Relaxed structures: B4NP2As

Hydrostatic pressure was applied to B4NP2As. The atoms and the lattice relaxed at each pressure.

B4NP2As (Amm2), at 4 GPa, relaxed in PBEsol (Quantum ESPRESSO):
{"group": "Amm2", "cell": {"a": 3.085, "b": 6.19, "c": 8.711}, "sites": [["As", "2b", 0.5, 0, 0.3713], ["B", "2a", 0, 0, 0.5042], ["B", "2a", 0, 0, 0.9827], ["B", "4e", 0.5, 0.2146, 0.7592], ["N", "2b", 0.5, 0, 0.8713], ["P", "4d", 0, 0.2434, 0.626]]}

B4NP2As (Amm2), at 8 GPa, relaxed in PBEsol (Quantum ESPRESSO):
{"group": "Amm2", "cell": {"a": 3.062, "b": 6.153, "c": 8.654}, "sites": [["As", "2b", 0.5, 0, 0.3708], ["B", "2a", 0, 0, 0.5041], ["B", "2a", 0, 0, 0.9825], ["B", "4e", 0.5, 0.2144, 0.7594], ["N", "2b", 0.5, 0, 0.8719], ["P", "4d", 0, 0.2437, 0.6259]]}

B4NP2As (Amm2), at 12 GPa, relaxed in PBEsol (Quantum ESPRESSO):
{"group": "Amm2", "cell": {"a": 3.041, "b": 6.118, "c": 8.601}, "sites": [["As", "2b", 0.5, 0, 0.3703], ["B", "2a", 0, 0, 0.504], ["B", "2a", 0, 0, 0.9823], ["B", "4e", 0.5, 0.214, 0.7595], ["N", "2b", 0.5, 0, 0.8725], ["P", "4d", 0, 0.2439, 0.6259]]}
